Relaxed structures: LaYAl2O6

A uniaxial stress strained LaYAl2O6 along [100]. Positive strain is tensile. Indices refer to the conventional cell of the ordered crystal (Imm2). The atoms and the rest of the lattice relaxed, so that the only stress is the imposed one.

LaYAl2O6 (Imm2), -1.6% uniaxial strain along [100], relaxed in r2SCAN (VASP):
{"group": "Imm2", "cell": {"a": 5.212, "b": 7.52, "c": 5.328}, "sites": [["Al", "4d", 0, 0.2506, 0.5001], ["La", "2b", 0, 0.5, 0.999], ["O", "2a", 0, 0, 0.5815], ["O", "2b", 0, 0.5, 0.4429], ["O", "8e", 0.242, 0.2127, 0.2408], ["Y", "2a", 0, 0, 0.0129]]}

LaYAl2O6 (Imm2), -1.6% uniaxial strain along [100], relaxed in PBEsol (VASP):
{"group": "Imm2", "cell": {"a": 5.199, "b": 7.501, "c": 5.322}, "sites": [["Al", "4d", 0, 0.2505, 0.5002], ["La", "2b", 0, 0.5, 0.9984], ["O", "2a", 0, 0, 0.5856], ["O", "2b", 0, 0.5, 0.4396], ["O", "8e", 0.2416, 0.2103, 0.2405], ["Y", "2a", 0, 0, 0.0141]]}

LaYAl2O6 (Imm2), -0.8% uniaxial strain along [100], relaxed in r2SCAN (VASP):
{"group": "Imm2", "cell": {"a": 5.254, "b": 7.5, "c": 5.323}, "sites": [["Al", "4d", 0, 0.2505, 0.5002], ["La", "2b", 0, 0.5, 0.9989], ["O", "2a", 0, 0, 0.5818], ["O", "2b", 0, 0.5, 0.4429], ["O", "8e", 0.2417, 0.2125, 0.2407], ["Y", "2a", 0, 0, 0.0133]]}

LaYAl2O6 (Imm2), -0.8% uniaxial strain along [100], relaxed in PBEsol (VASP):
{"group": "Imm2", "cell": {"a": 5.242, "b": 7.482, "c": 5.316}, "sites": [["Al", "4d", 0, 0.2504, 0.5003], ["La", "2b", 0, 0.5, 0.9982], ["O", "2a", 0, 0, 0.5859], ["O", "2b", 0, 0.5, 0.4396], ["O", "8e", 0.2413, 0.2102, 0.2403], ["Y", "2a", 0, 0, 0.0145]]}

LaYAl2O6 (Imm2), +0.8% uniaxial strain along [100], relaxed in r2SCAN (VASP):
{"group": "Imm2", "cell": {"a": 5.339, "b": 7.462, "c": 5.314}, "sites": [["Al", "4d", 0, 0.2497, 0.5004], ["La", "2a", 0, 0, 0.9985], ["O", "2a", 0, 0, 0.4428], ["O", "2b", 0, 0.5, 0.5826], ["O", "8e", 0.2411, 0.2878, 0.2403], ["Y", "2b", 0, 0.5, 0.0142]]}

LaYAl2O6 (Imm2), +0.8% uniaxial strain along [100], relaxed in PBEsol (VASP):
{"group": "Imm2", "cell": {"a": 5.326, "b": 7.447, "c": 5.305}, "sites": [["Al", "4d", 0, 0.2497, 0.5004], ["La", "2a", 0, 0, 0.9978], ["O", "2a", 0, 0, 0.4395], ["O", "2b", 0, 0.5, 0.5866], ["O", "8e", 0.2407, 0.2901, 0.2399], ["Y", "2b", 0, 0.5, 0.0155]]}

LaYAl2O6 (Imm2), +1.6% uniaxial strain along [100], relaxed in r2SCAN (VASP):
{"group": "Imm2", "cell": {"a": 5.381, "b": 7.444, "c": 5.309}, "sites": [["Al", "4d", 0, 0.2497, 0.5004], ["La", "2a", 0, 0, 0.9983], ["O", "2a", 0, 0, 0.4427], ["O", "2b", 0, 0.5, 0.583], ["O", "8e", 0.2408, 0.288, 0.2401], ["Y", "2b", 0, 0.5, 0.0147]]}

LaYAl2O6 (Imm2), +1.6% uniaxial strain along [100], relaxed in PBEsol (VASP):
{"group": "Imm2", "cell": {"a": 5.368, "b": 7.43, "c": 5.299}, "sites": [["Al", "4d", 0, 0.2498, 0.5005], ["La", "2a", 0, 0, 0.9975], ["O", "2a", 0, 0, 0.4395], ["O", "2b", 0, 0.5, 0.587], ["O", "8e", 0.2404, 0.2903, 0.2397], ["Y", "2b", 0, 0.5, 0.0161]]}

LaYAl2O6 (Imm2), +1.6% uniaxial strain along [100], other dimensions held, relaxed in r2SCAN (VASP):
{"group": "Imm2", "cell": {"a": 5.381, "b": 7.481, "c": 5.318}, "sites": [["Al", "4d", 0, 0.2504, 0.5004], ["La", "2b", 0, 0.5, 0.9981], ["O", "2a", 0, 0, 0.5835], ["O", "2b", 0, 0.5, 0.4422], ["O", "8e", 0.2409, 0.2116, 0.2401], ["Y", "2a", 0, 0, 0.0152]]}

LaYAl2O6 (Imm2), +1.6% uniaxial strain along [100], other dimensions held, relaxed in PBEsol (VASP):
{"group": "Imm2", "cell": {"a": 5.368, "b": 7.464, "c": 5.31}, "sites": [["Al", "4d", 0, 0.2497, 0.5004], ["La", "2a", 0, 0, 0.9973], ["O", "2a", 0, 0, 0.4388], ["O", "2b", 0, 0.5, 0.5875], ["O", "8e", 0.2404, 0.2907, 0.2397], ["Y", "2b", 0, 0.5, 0.0166]]}
